Relaxed structures: SrMnBi2

One point defect at a time was put into SrMnBi2: Mn vacancy (site 1 of 2); Mn vacancy (site 2 of 2); Bi vacancy (8-fold site). The perfect cell has 32 atoms. Its lattice was held, and the atoms relaxed.

SrMnBi2 (C2), spin-polarized, relaxed in PBEsol:
{"group": "C2", "cell": {"a": 6.39, "b": 6.39, "c": 11.57, "beta": 106.03}, "sites": [["Bi", "4c", 0.1772, 0.5, 0.3544], ["Bi", "4c", 0.2493, 0.7498, 0.9999], ["Mn", "2b", 0, 0.25, 0.5], ["Mn", "2b", 0, 0.75, 0.5], ["Sr", "4c", 0.1189, 0.0001, 0.2377]]}

A neutral Mn vacancy (site 1 of 2) in SrMnBi2 (C2), 32-atom cell, spin-polarized, relaxed in PBEsol:
{"group": "C2", "cell": {"a": 12.781, "b": 12.781, "c": 11.57, "beta": 106.03}, "sites": [["Bi", "4c", 0.0838, 0.7515, 0.3449], ["Bi", "4c", 0.0907, 0.2529, 0.3782], ["Bi", "4c", 0.1169, 0.1272, 0.9948], ["Bi", "4c", 0.1182, 0.627, 0.0033], ["Bi", "4c", 0.1317, 0.3777, 0.9993], ["Bi", "4c", 0.132, 0.8763, 0.9997], ["Bi", "4c", 0.1522, 0.4959, 0.6222], ["Bi", "4c", 0.1615, 0.9972, 0.6537], ["Mn", "2b", 0, 0.1122, 0.5], ["Mn", "2b", 0, 0.6367, 0.5], ["Mn", "2b", 0, 0.8738, 0.5], ["Mn", "4c", 0.2378, 0.8738, 0.4999], ["Mn", "4c", 0.2475, 0.625, 0.4934], ["Sr", "4c", 0.0583, 0.4955, 0.2484], ["Sr", "4c", 0.0666, 0.0045, 0.2431], ["Sr", "4c", 0.1839, 0.2531, 0.7505], ["Sr", "4c", 0.1955, 0.7436, 0.7585]]}

A neutral Mn vacancy (site 2 of 2) in SrMnBi2 (C2), 32-atom cell, spin-polarized, relaxed in PBEsol:
{"group": "C2", "cell": {"a": 12.781, "b": 12.781, "c": 11.57, "beta": 106.03}, "sites": [["Bi", "4c", 0.0839, 0.7479, 0.3452], ["Bi", "4c", 0.0909, 0.2465, 0.3773], ["Bi", "4c", 0.1239, 0.1244, 0.9989], ["Bi", "4c", 0.1242, 0.6257, 0.9996], ["Bi", "4c", 0.125, 0.375, 0.994], ["Bi", "4c", 0.1262, 0.875, 0.004], ["Bi", "4c", 0.1523, 0.0033, 0.6233], ["Bi", "4c", 0.1612, 0.5023, 0.6534], ["Mn", "2b", 0, 0.3865, 0.5], ["Mn", "2b", 0, 0.6258, 0.5], ["Mn", "2b", 0, 0.8632, 0.5], ["Mn", "4c", 0.2382, 0.6252, 0.4995], ["Mn", "4c", 0.2476, 0.8746, 0.4938], ["Sr", "4c", 0.0583, 0.0037, 0.2468], ["Sr", "4c", 0.0662, 0.4946, 0.2414], ["Sr", "4c", 0.1844, 0.2462, 0.752], ["Sr", "4c", 0.1956, 0.7554, 0.76]]}

A neutral Bi vacancy (8-fold site) in SrMnBi2 (C2), 32-atom cell, spin-polarized, relaxed in PBEsol:
31
Lattice="0 -9.0372 0 9.0372 0 0 -2.2593 -2.2593 11.1198" pbc="T T T"
Bi 6.74 -8.513 0.007
Bi 0.477 -6.786 0.007
Bi 2.154 -0.594 0.005
Sr 0.004 -8.996 2.636
Sr 4.489 -9.049 2.595
Sr 0.002 -4.562 2.629
Sr 4.491 -4.508 2.59
Bi 6.756 -6.779 3.935
Bi 6.786 -2.259 3.896
Bi 2.263 -6.77 3.967
Bi 2.246 -2.268 3.959
Mn 6.769 -9.047 5.548
Mn 6.771 -4.511 5.548
Mn 4.534 -2.269 5.544
Mn 2.251 -9.039 5.566
Mn -0.024 -6.78 5.559
Mn 4.523 -6.77 5.577
Mn 2.262 -4.517 5.595
Mn -0.019 -2.26 5.559
Bi -0.007 -9.039 7.175
Bi 4.509 -9.048 7.173
Bi -0.024 -4.52 7.178
Bi 4.537 -4.51 7.212
Sr 2.236 -6.768 8.518
Sr 6.774 -6.822 8.497
Sr 2.237 -2.271 8.527
Sr 6.778 -2.221 8.505
Bi 1.872 -9.032 11.118
Bi 4.475 -7.289 11.118
Bi -0.107 -6.159 11.118
Bi 2.653 -4.527 11.115
